Relaxed structures: GeSi13C2

One point defect at a time was put into GeSi13C2: Si vacancy (site 3 of 10); Si vacancy (site 4 of 10); Si vacancy (site 8 of 10). The perfect cell has 32 atoms. Its lattice was held, and the atoms relaxed.

A neutral Si vacancy (site 3 of 10) in GeSi13C2 (Cm), 32-atom cell, relaxed in r2SCAN:
31
Lattice="0 -7.313 0 6.3901 3.6565 0.0018 -4.2566 0 12.0377" pbc="T T T"
Si 4.278 -3.656 0.558
C 1.102 -5.458 1.48
C 1.102 -1.855 1.48
Ge 4.252 0 1.552
Si 2.995 -1.965 2.041
Si 0.126 0 1.988
Si 2.995 1.965 2.041
Si 0.209 -3.656 2.146
Si 3.249 -1.877 4.444
Si 3.249 1.877 4.444
Si 0.005 -3.656 4.544
Si -0.044 0 4.469
Si 2.133 0 5.191
Si 2.131 -3.656 5.312
Si -1.045 -5.485 5.533
Si -1.045 -1.828 5.533
C -1.045 -5.467 7.56
Si 2.118 -3.656 7.579
C -1.045 -1.846 7.56
Ge 2.103 0 7.627
Si -1.957 0 8.208
Si -1.898 -3.656 8.253
Si 0.794 -1.894 8.322
Si 0.794 1.894 8.322
Si -2.124 0 10.59
Si -1.955 -3.656 10.723
Si 0.976 -2.024 10.74
Si 0.976 2.024 10.74
Si 0.037 0 11.291
Si -3.185 -5.468 11.551
Si -3.185 -1.845 11.551

A neutral Si vacancy (site 3 of 10) in GeSi13C2 (Cm), 32-atom cell, relaxed in PBEsol:
31
Lattice="0 -7.2861 0 6.3628 3.643 0.014 -4.2154 0 12.0073" pbc="T T T"
Si 4.264 -3.643 0.591
C 1.089 -5.436 1.48
C 1.089 -1.85 1.48
Ge 4.235 0 1.56
Si 2.978 -1.976 2.034
Si 0.134 0 1.97
Si 2.978 1.976 2.034
Si 0.222 -3.643 2.131
Si 3.255 -1.872 4.43
Si -0.041 0 4.446
Si 3.255 1.872 4.43
Si 0.008 -3.643 4.526
Si 2.132 0 5.187
Si 2.128 -3.643 5.312
Si -1.03 -5.466 5.537
Si -1.03 -1.82 5.537
C -1.035 -5.448 7.548
C -1.035 -1.838 7.548
Si 2.131 -3.643 7.578
Ge 2.109 0 7.627
Si -1.864 -3.643 8.23
Si -1.92 0 8.185
Si 0.79 -1.89 8.314
Si 0.79 1.89 8.314
Si -2.085 0 10.566
Si -1.883 -3.643 10.697
Si 0.976 -2.065 10.725
Si 0.976 2.065 10.725
Si 0.083 0 11.257
Si -3.151 -5.443 11.522
Si -3.151 -1.843 11.522

A neutral Si vacancy (site 8 of 10) in GeSi13C2 (Cm), 32-atom cell, relaxed in r2SCAN:
31
Lattice="0 -7.313 0 6.3901 3.6565 0.0018 -4.2566 0 12.0377" pbc="T T T"
Ge 4.156 0 1.426
C 1.046 -5.473 1.465
Si 4.211 -3.656 1.53
C 1.046 -1.84 1.465
Si 0.201 -3.657 2.097
Si 0.139 0 2.141
Si 2.908 -1.854 2.186
Si 2.908 1.854 2.186
Si 0.283 -3.656 4.515
Si 3.3 -1.819 4.537
Si 0.023 0 4.544
Si 3.3 1.819 4.537
Si 2.157 0 5.266
Si -0.93 -5.385 5.504
Si -0.93 -1.928 5.504
Si 2.394 -3.656 5.587
C -0.764 -5.056 7.349
C -0.764 -2.257 7.349
Ge 2.171 0 7.563
Si 2.417 -3.656 7.991
Si -1.816 -3.656 8.09
Si 0.861 -1.902 8.212
Si 0.861 1.902 8.212
Si -2.606 0 10.283
Si -2.201 -3.657 10.493
Si 0.915 -1.771 10.546
Si 0.915 1.771 10.546
Si -0.403 0 11.078
Si -0.096 -3.656 11.311
Si -3.33 -5.446 11.503
Si -3.33 -1.867 11.503

A neutral Si vacancy (site 8 of 10) in GeSi13C2 (Cm), 32-atom cell, relaxed in PBEsol:
31
Lattice="0 -7.2861 0 6.3628 3.643 0.014 -4.2154 0 12.0073" pbc="T T T"
Ge 4.15 0 1.432
C 1.039 -5.454 1.467
Si 4.209 -3.643 1.539
C 1.039 -1.832 1.467
Si 0.219 -3.643 2.086
Si 0.164 0 2.119
Si 2.885 -1.852 2.187
Si 2.885 1.852 2.187
Si 0.311 -3.643 4.503
Si 3.299 -1.816 4.53
Si 0.02 0 4.512
Si 3.299 1.816 4.53
Si 2.148 0 5.26
Si -0.912 -5.365 5.497
Si -0.912 -1.921 5.497
Si 2.401 -3.643 5.614
C -0.757 -5.068 7.337
C -0.757 -2.218 7.337
Ge 2.195 0 7.563
Si 2.429 -3.643 8.01
Si -1.773 -3.643 8.058
Si 0.865 -1.887 8.192
Si 0.865 1.887 8.192
Si -2.615 0 10.242
Si -2.164 -3.643 10.453
Si 0.939 -1.746 10.529
Si 0.939 1.746 10.529
Si -0.425 0 11.054
Si -0.063 -3.643 11.287
Si -3.292 -5.416 11.491
Si -3.292 -1.87 11.491
